Relaxed structures: Sn2S3Se

In Sn2S3Se, one Se atom in 4 was replaced by P, As or Sb. All runs used one cell of 24 atoms, in which the atoms and the lattice relaxed.

Sn2S3Se (Ima2), relaxed in PBEsol (VASP):
{"group": "Ima2", "cell": {"a": 7.482, "b": 10.444, "c": 7.359}, "sites": [["S", "4b", 0.25, 0.003, 0.9968], ["S", "8c", 0.0083, 0.2467, 0.7533], ["Se", "4b", 0.25, 0.5074, 0.991], ["Sn", "4a", 0, 0, 0.7534], ["Sn", "4b", 0.25, 0.2498, 0.0021]]}

P substituting for Se in Sn2S3Se (Ima2), 1 in 4, spin-polarized, relaxed in PBEsol (VASP):
24
Lattice="0 0.0043 7.2704 -7.432 0 0 0 -10.5297 -0.0065" pbc="T T T"
S -1.858 -10.486 -0.005
P -5.574 -5.265 0.016
S -5.574 -0.088 0.003
Se -1.858 -5.2 0.135
S -3.676 -7.944 1.783
S -0.04 -7.944 1.783
S -7.404 -2.579 1.819
S -3.744 -2.579 1.819
Sn -3.716 -0.011 1.791
Sn 0 -0.011 1.791
Sn -1.858 -7.913 3.616
S -5.574 -5.22 3.572
Sn -5.574 -2.615 3.624
Se -5.574 -10.451 3.72
S -1.858 -5.309 3.665
Se -1.858 -0.057 3.73
S -3.668 -7.847 5.425
S -0.048 -7.847 5.425
Sn -7.424 -5.252 5.434
Sn -3.724 -5.252 5.434
S -7.405 -2.663 5.402
S -3.743 -2.663 5.402
Sn -1.858 -7.9 7.251
Sn -5.574 -2.684 7.266

As substituting for Se in Sn2S3Se (Ima2), 1 in 4, spin-polarized, relaxed in PBEsol (VASP):
24
Lattice="0 0.0171 7.3305 -7.3574 0 0 0 -10.573 -0.0243" pbc="T T T"
Sn -5.518 -2.72 0.021
S -5.518 -0.112 -0.001
Se -1.839 -5.219 0.106
As -5.518 -5.397 0.165
S -3.648 -7.974 1.769
S -0.031 -7.974 1.769
Sn -7.355 -0.002 1.798
Sn -3.681 -0.002 1.798
S -7.35 -2.562 1.854
S -3.687 -2.562 1.854
Sn -1.839 -7.939 3.619
S -5.518 -5.21 3.574
Se -5.518 -10.47 3.72
S -1.839 -5.33 3.672
Sn -5.518 -2.589 3.662
Se -1.839 -0.034 3.75
S -3.641 -7.86 5.443
S -0.037 -7.86 5.443
Sn -7.334 -5.263 5.426
Sn -3.702 -5.263 5.426
S -7.335 -2.682 5.457
S -3.701 -2.682 5.457
S -1.839 -10.495 7.305
Sn -1.839 -7.911 7.281

Sb substituting for Se in Sn2S3Se (Ima2), 1 in 4, relaxed in PBEsol (VASP):
24
Lattice="0 0.035 7.2826 -7.4079 0 0 0 -10.6419 -0.0494" pbc="T T T"
Sn -5.556 -2.731 0.022
Se -1.852 -5.252 0.087
Sb -5.556 -5.606 0.432
S -3.663 -8.01 1.73
S -0.041 -8.01 1.73
S -3.697 -2.546 1.847
S -0.007 -2.546 1.847
Sn -7.406 0.004 1.781
Sn -3.706 0.004 1.781
S -5.556 -5.227 3.461
Sn -1.852 -7.992 3.58
S -1.852 -5.359 3.598
Sn -5.556 -2.567 3.619
Se -5.556 -10.52 3.673
Se -1.852 -0.015 3.727
Sn -3.696 -5.277 5.35
Sn -0.008 -5.277 5.35
S -3.665 -7.903 5.375
S -0.039 -7.903 5.375
S -7.372 -2.69 5.401
S -3.739 -2.69 5.401
S -1.852 -10.512 7.22
Sn -1.852 -7.934 7.195
S -5.556 -0.084 7.268
